Relaxed structures: In4GaAlN6

A uniaxial stress strained In4GaAlN6 along [11-20]. Positive strain is tensile. The atoms and the rest of the lattice relaxed, so that the only stress is the imposed one.

In4GaAlN6 (P3m1), relaxed in LDA (VASP):
{"group": "P3m1", "cell": {"a": 3.373, "c": 16.578}, "sites": [["Al", "1a", 0, 0, 0.6646], ["Ga", "1c", "2/3", "1/3", 0.1648], ["In", "1a", 0, 0, 0.0026], ["In", "1a", 0, 0, 0.3289], ["In", "1c", "2/3", "1/3", 0.5051], ["In", "1c", "2/3", "1/3", 0.8263], ["N", "1a", 0, 0, 0.1988], ["N", "1a", 0, 0, 0.5525], ["N", "1a", 0, 0, 0.8743], ["N", "1c", "2/3", "1/3", 0.0495], ["N", "1c", "2/3", "1/3", 0.3767], ["N", "1c", "2/3", "1/3", 0.6957]]}

In4GaAlN6 (P3m1), -1% uniaxial strain along [11-20], relaxed in LDA (VASP):
{"group": "Cm", "cell": {"a": 5.863, "b": 3.339, "c": 16.612, "beta": 90.0}, "sites": [["Al", "2a", 0.3332, 0, 0.6645], ["Ga", "2a", 0.1668, 0.5, 0.1647], ["In", "2a", 0.1658, 0.5, 0.5049], ["In", "2a", 0.1658, 0.5, 0.8261], ["In", "2a", 0.3341, 0, 0.3287], ["In", "2a", 0.3342, 0, 0.0024], ["N", "2a", 0.1652, 0.5, 0.3769], ["N", "2a", 0.1652, 0.5, 0.0498], ["N", "2a", 0.1658, 0.5, 0.6959], ["N", "2a", 0.3344, 0, 0.199], ["N", "2a", 0.3348, 0, 0.5528], ["N", "2a", 0.3348, 0, 0.8744]]}

In4GaAlN6 (P3m1), +1% uniaxial strain along [11-20], relaxed in LDA (VASP):
{"group": "Cm", "cell": {"a": 5.82, "b": 3.406, "c": 16.543, "beta": 90.0}, "sites": [["Al", "2a", 0.1665, 0.5, 0.6647], ["Ga", "2a", 0.3335, 0, 0.1649], ["In", "2a", 0.1674, 0.5, 0.3292], ["In", "2a", 0.1676, 0.5, 0.0028], ["In", "2a", 0.3324, 0, 0.5053], ["In", "2a", 0.3325, 0, 0.8265], ["N", "2a", 0.1677, 0.5, 0.1987], ["N", "2a", 0.1681, 0.5, 0.5523], ["N", "2a", 0.1682, 0.5, 0.8741], ["N", "2a", 0.3318, 0, 0.3766], ["N", "2a", 0.3319, 0, 0.0493], ["N", "2a", 0.3325, 0, 0.6956]]}

In4GaAlN6 (P3m1), +2% uniaxial strain along [11-20], relaxed in LDA (VASP):
{"group": "Cm", "cell": {"a": 5.797, "b": 3.44, "c": 16.506, "beta": 90.0}, "sites": [["Al", "2a", 0.1662, 0.5, 0.6647], ["Ga", "2a", 0.3337, 0, 0.1649], ["In", "2a", 0.1682, 0.5, 0.3294], ["In", "2a", 0.1685, 0.5, 0.0031], ["In", "2a", 0.3314, 0, 0.5055], ["In", "2a", 0.3317, 0, 0.8267], ["N", "2a", 0.1688, 0.5, 0.1986], ["N", "2a", 0.1695, 0.5, 0.5521], ["N", "2a", 0.1697, 0.5, 0.8739], ["N", "2a", 0.3302, 0, 0.3764], ["N", "2a", 0.3304, 0, 0.0491], ["N", "2a", 0.3315, 0, 0.6955]]}

In4GaAlN6 (P3m1), +2% uniaxial strain along [11-20], other dimensions held, relaxed in LDA (VASP):
{"group": "Cm", "cell": {"a": 5.842, "b": 3.44, "c": 16.577, "beta": 90.0}, "sites": [["Al", "2a", 0.1663, 0.5, 0.6646], ["Ga", "2a", 0.3336, 0, 0.1648], ["In", "2a", 0.1676, 0.5, 0.3295], ["In", "2a", 0.168, 0.5, 0.0031], ["In", "2a", 0.332, 0, 0.5056], ["In", "2a", 0.3323, 0, 0.8268], ["N", "2a", 0.168, 0.5, 0.1987], ["N", "2a", 0.1687, 0.5, 0.5521], ["N", "2a", 0.1689, 0.5, 0.8739], ["N", "2a", 0.331, 0, 0.3764], ["N", "2a", 0.3313, 0, 0.049], ["N", "2a", 0.3322, 0, 0.6956]]}
